Relaxed structures: SnGeO4

One point defect at a time was put into SnGeO4: O vacancy (next to 2 Ge and 1 Sn); O vacancy (next to 1 Ge and 2 Sn). The perfect cell has 36 atoms. Its lattice was held, and the atoms relaxed.

A neutral O vacancy (next to 2 Ge and 1 Sn) in SnGeO4 (I41md), 36-atom cell, relaxed in PBE (VASP):
35
Lattice="-6.6165 0 0 0 -6.6165 0 3.3083 -3.3083 9.2257" pbc="T T T"
Ge -3.308 -0.027 0.017
Sn 0 -3.063 0.094
O -5.344 -0.067 0.108
O -1.272 -0.067 0.108
O -3.308 -5.391 1.438
O -3.308 -1.279 1.428
Ge 0 -6.41 1.523
Sn -3.308 -3.335 1.523
O 0 -4.601 1.604
O -5.38 -6.723 2.923
O -1.236 -6.723 2.923
Sn -3.308 -6.649 3.077
Ge 0 -3.321 3.093
O -4.584 -3.312 3.167
O -2.033 -3.312 3.167
O 0 -4.589 4.487
O 0 -2.069 4.523
Sn 0 -6.646 4.602
Ge -3.308 -3.316 4.624
O -3.308 -7.897 4.726
O -3.308 -5.343 4.7
O -2.05 -3.285 6.037
O 2.05 -3.285 6.037
Ge -3.308 -6.611 6.199
O -1.278 -6.622 6.248
O 1.278 -6.622 6.248
Sn 0 -3.336 6.153
O -3.308 -5.293 7.548
O -3.308 -7.792 7.665
Ge 0 -6.626 7.701
Sn -3.308 -3.225 7.674
O 0 -8.672 7.802
O 0 -4.607 7.791
O -1.254 -6.635 9.119
O 1.254 -6.635 9.119

A neutral O vacancy (next to 1 Ge and 2 Sn) in SnGeO4 (I41md), 36-atom cell, relaxed in PBE (VASP):
35
Lattice="-6.6165 0 0 0 -6.6165 0 3.3083 -3.3083 9.2257" pbc="T T T"
Ge -3.293 -6.617 0.021
Sn -6.042 -3.308 0.045
O -5.372 -6.617 0.106
O -1.324 -6.617 0.091
O -3.362 -5.366 1.425
O -3.362 -1.251 1.425
Ge -0.036 -6.617 1.546
Sn -3.347 -3.308 1.493
O -0.048 -4.597 1.638
O -0.048 -2.019 1.638
O -5.386 -6.617 2.973
O -1.295 -6.617 2.958
Sn -3.344 -6.617 3.087
Ge -0.085 -3.308 3.067
O -4.612 -3.308 3.189
O -2.071 -3.308 3.15
O -0.042 -4.565 4.506
O -0.042 -2.052 4.506
Sn -0.033 -6.617 4.581
Ge -3.342 -3.308 4.62
O -3.286 -7.893 4.733
O -3.286 -5.341 4.733
O -2.091 -3.308 6.04
Sn -0.046 -3.308 6.14
O 2.014 -3.308 6.059
Ge -3.284 -6.617 6.2
O 1.346 -6.617 6.192
O -1.209 -6.617 6.303
O -3.267 -7.857 7.622
Ge 0.197 -6.617 7.622
O -3.267 -5.376 7.622
Sn -3.336 -3.308 7.69
O -0.058 -8.633 7.798
O -0.058 -4.6 7.798
O 1.207 -6.617 9.098
